Relaxed structures: TaMo3CN3

In TaMo3CN3, one C atom in 4 was replaced by Si or Cl. All runs used one cell of 32 atoms, in which the atoms and the lattice relaxed.

Si substituting for C in TaMo3CN3 (P3m1), 1 in 4, relaxed in r2SCAN (VASP):
{"group": "P3m1", "cell": {"a": 5.822, "c": 11.614}, "sites": [["C", "3d", 0.335, 0.1675, 0.1354], ["Mo", "1a", 0, 0, 0.2516], ["Mo", "1a", 0, 0, 0.4996], ["Mo", "1a", 0, 0, 0.7448], ["Mo", "3d", 0.001, 0.5005, 0.7433], ["Mo", "3d", 0.0214, 0.5107, 0.501], ["Mo", "3d", 0.5085, 0.0169, 0.2592], ["N", "1b", "1/3", "2/3", 0.3742], ["N", "1c", "2/3", "1/3", 0.6226], ["N", "1c", "2/3", "1/3", 0.8594], ["N", "3d", 0.1655, 0.3309, 0.8638], ["N", "3d", 0.1667, 0.3335, 0.6298], ["N", "3d", 0.3285, 0.1642, 0.3811], ["Si", "1b", "1/3", "2/3", 0.1319], ["Ta", "1a", 0, 0, 0.001], ["Ta", "3d", 0.5081, 0.0162, 0.9914]]}

Si substituting for C in TaMo3CN3 (P3m1), 1 in 4, relaxed in PBEsol (VASP):
{"group": "P3m1", "cell": {"a": 5.783, "c": 11.542}, "sites": [["C", "3d", 0.3354, 0.1677, 0.135], ["Mo", "1a", 0, 0, 0.2521], ["Mo", "1a", 0, 0, 0.5001], ["Mo", "1a", 0, 0, 0.7446], ["Mo", "3d", 0.0012, 0.5006, 0.743], ["Mo", "3d", 0.0132, 0.5066, 0.5012], ["Mo", "3d", 0.5085, 0.0171, 0.2603], ["N", "1b", "1/3", "2/3", 0.3759], ["N", "1c", "2/3", "1/3", 0.624], ["N", "1c", "2/3", "1/3", 0.8594], ["N", "3d", 0.1655, 0.331, 0.8634], ["N", "3d", 0.1667, 0.3333, 0.6287], ["N", "3d", 0.3281, 0.1641, 0.3811], ["Si", "1b", "1/3", "2/3", 0.1325], ["Ta", "1a", 0, 0, 0.0009], ["Ta", "3d", 0.5076, 0.0151, 0.9907]]}

Cl substituting for C in TaMo3CN3 (P3m1), 1 in 4, relaxed in r2SCAN (VASP):
{"group": "P3m1", "cell": {"a": 5.81, "c": 11.591}, "sites": [["C", "3d", 0.3352, 0.1676, 0.1347], ["Cl", "1b", "1/3", "2/3", 0.1267], ["Mo", "1a", 0, 0, 0.2532], ["Mo", "1a", 0, 0, 0.5009], ["Mo", "1a", 0, 0, 0.7455], ["Mo", "3d", 0.0002, 0.5001, 0.7443], ["Mo", "3d", 0.0188, 0.5094, 0.5007], ["Mo", "3d", 0.5093, 0.0187, 0.2586], ["N", "1b", "1/3", "2/3", 0.371], ["N", "1c", "2/3", "1/3", 0.6236], ["N", "1c", "2/3", "1/3", 0.8613], ["N", "3d", 0.1656, 0.3312, 0.8643], ["N", "3d", 0.1669, 0.3337, 0.6299], ["N", "3d", 0.3327, 0.1663, 0.3804], ["Ta", "1a", 0, 0, 0.0003], ["Ta", "3d", 0.509, 0.018, 0.993]]}

Cl substituting for C in TaMo3CN3 (P3m1), 1 in 4, relaxed in PBEsol (VASP):
{"group": "P3m1", "cell": {"a": 5.767, "c": 11.521}, "sites": [["C", "3d", 0.336, 0.168, 0.1346], ["Cl", "1b", "1/3", "2/3", 0.1279], ["Mo", "1a", 0, 0, 0.2535], ["Mo", "1a", 0, 0, 0.5013], ["Mo", "1a", 0, 0, 0.7453], ["Mo", "3d", 0.0004, 0.5002, 0.7442], ["Mo", "3d", 0.0078, 0.5039, 0.5007], ["Mo", "3d", 0.5083, 0.0166, 0.2591], ["N", "1b", "1/3", "2/3", 0.374], ["N", "1c", "2/3", "1/3", 0.626], ["N", "1c", "2/3", "1/3", 0.8618], ["N", "3d", 0.1654, 0.3307, 0.8638], ["N", "3d", 0.1669, 0.3338, 0.6285], ["N", "3d", 0.3318, 0.1659, 0.3797], ["Ta", "1a", 0, 0, 0.0002], ["Ta", "3d", 0.5074, 0.0148, 0.9927]]}
